Relaxed structures: Hf3WO8

One point defect at a time was put into Hf3WO8: O vacancy (site 1 of 4); Hf vacancy (site 1 of 3). The perfect cell has 24 atoms. Its lattice was held, and the atoms relaxed.

Hf3WO8 (P2), relaxed in r2SCAN:
{"group": "P2", "cell": {"a": 4.837, "b": 5.744, "c": 5.214, "beta": 92.32}, "sites": [["Hf", "1a", 0, 0.3295, 0], ["Hf", "1b", 0, 0.6749, 0.5], ["Hf", "1d", 0.5, 0.1607, 0.5], ["O", "2e", 0.2213, 0.3865, 0.3395], ["O", "2e", 0.2322, 0.6181, 0.8483], ["O", "2e", 0.2695, 0.8812, 0.3196], ["O", "2e", 0.2767, 0.1109, 0.8326], ["W", "1c", 0.5, 0.8417, 0]]}

Hf3WO8 (P2), relaxed in PBEsol:
{"group": "P2", "cell": {"a": 4.817, "b": 5.736, "c": 5.195, "beta": 92.39}, "sites": [["Hf", "1b", 0, 0.1617, 0.5], ["Hf", "1c", 0.5, 0.3341, 0], ["Hf", "1d", 0.5, 0.6753, 0.5], ["O", "2e", 0.2267, 0.8782, 0.6827], ["O", "2e", 0.229, 0.1081, 0.1704], ["O", "2e", 0.2655, 0.6173, 0.1517], ["O", "2e", 0.2784, 0.3876, 0.6592], ["W", "1a", 0, 0.8466, 0]]}

A neutral O vacancy (site 1 of 4) in Hf3WO8 (P2), 24-atom cell, relaxed in r2SCAN:
23
Lattice="-4.713 0 -5.1313 4.9595 0 -5.2942 4.8362 -5.7441 -0.0814" pbc="T T T"
O 1.462 -2.147 -9.634
O 3.66 -3.458 -8.697
Hf 5.013 -4.825 -7.999
Hf 2.552 -1.847 -7.824
O 1.496 -3.485 -6.999
O 1.19 -0.639 -6.817
O 3.895 -5.206 -6.208
O 3.59 -2.164 -6.057
O -1.062 -2.216 -6.033
Hf 2.642 -3.908 -5.306
Hf 7.385 -3.874 -5.33
W 0.159 -0.944 -5.151
W 4.773 -0.874 -4.932
O 5.961 -5.055 -4.484
O 1.23 -5.052 -4.383
O 1.348 -2.146 -4.438
O -1.046 -0.673 -3.583
O 3.585 -3.583 -3.545
Hf 4.945 -4.866 -2.63
Hf 2.578 -1.896 -2.637
O 1.257 -0.633 -1.896
O 1.494 -3.524 -1.837
O 3.77 -5.207 -0.911

A neutral O vacancy (site 1 of 4) in Hf3WO8 (P2), 24-atom cell, relaxed in PBEsol:
23
Lattice="-4.6901 0 -5.1095 4.9418 0 -5.2776 4.8159 -5.7363 -0.0841" pbc="T T T"
O 1.504 -2.184 -9.644
O 3.676 -3.434 -8.637
Hf 4.978 -4.888 -8.015
Hf 2.518 -1.828 -7.842
O 1.511 -3.45 -6.986
O 1.191 -0.638 -6.739
O 3.866 -5.193 -6.203
O -1.057 -2.23 -5.978
O 3.599 -2.103 -6.043
Hf 7.388 -3.944 -5.261
Hf 2.669 -3.832 -5.287
W 0.127 -0.932 -5.15
W 4.825 -0.844 -4.992
O 1.241 -5.029 -4.458
O 5.947 -5.103 -4.427
O 1.363 -2.136 -4.408
O -1.023 -0.651 -3.593
O 3.596 -3.531 -3.521
Hf 4.928 -4.819 -2.605
Hf 2.459 -1.94 -2.567
O 1.489 -3.571 -1.817
O 1.164 -0.663 -1.779
O 3.728 -5.189 -0.986

A neutral Hf vacancy (site 1 of 3) in Hf3WO8 (P2), 24-atom cell, relaxed in r2SCAN:
23
Lattice="-4.713 0 -5.1313 4.9595 0 -5.2942 4.8362 -5.7441 -0.0814" pbc="T T T"
O 1.422 -2.134 -9.607
O 3.613 -3.417 -8.834
Hf 2.824 -1.949 -7.904
O 1.549 -3.512 -7.012
O 1.265 -0.78 -6.78
O 3.763 -2.136 -6.069
O 3.88 -5.178 -5.961
O -1.052 -2.134 -6.031
W 0.121 -0.84 -5.429
Hf 7.378 -3.96 -5.335
Hf 2.541 -3.797 -5.253
W 4.962 -0.84 -5.078
O 1.203 -5.178 -4.546
O 6.036 -5.175 -4.408
O 1.32 -2.136 -4.438
O 3.818 -0.78 -3.727
O -0.918 -0.665 -3.569
O 3.534 -3.512 -3.495
Hf 4.898 -4.784 -2.688
Hf 2.258 -1.949 -2.602
O 1.469 -3.417 -1.673
O 1.041 -0.665 -1.644
O 3.76 -5.175 -0.968

A neutral Hf vacancy (site 1 of 3) in Hf3WO8 (P2), 24-atom cell, relaxed in PBEsol:
23
Lattice="-4.6901 0 -5.1095 4.9418 0 -5.2776 4.8159 -5.7363 -0.0841" pbc="T T T"
O 1.43 -2.139 -9.583
O 3.613 -3.417 -8.794
Hf 2.813 -1.945 -7.881
O 1.545 -3.504 -6.992
O 1.263 -0.787 -6.769
O -1.052 -2.139 -5.998
O 3.748 -2.131 -6.048
O 3.865 -5.163 -5.946
W 0.126 -0.836 -5.404
Hf 7.35 -3.941 -5.32
Hf 2.534 -3.788 -5.236
W 4.941 -0.836 -5.067
O 1.202 -5.163 -4.526
O 6.02 -5.172 -4.393
O 1.319 -2.131 -4.423
O 3.804 -0.787 -3.703
O -0.91 -0.666 -3.559
O 3.523 -3.504 -3.479
Hf 4.879 -4.779 -2.681
Hf 2.255 -1.945 -2.59
O 1.454 -3.417 -1.677
O 1.036 -0.666 -1.634
O 3.738 -5.172 -0.969
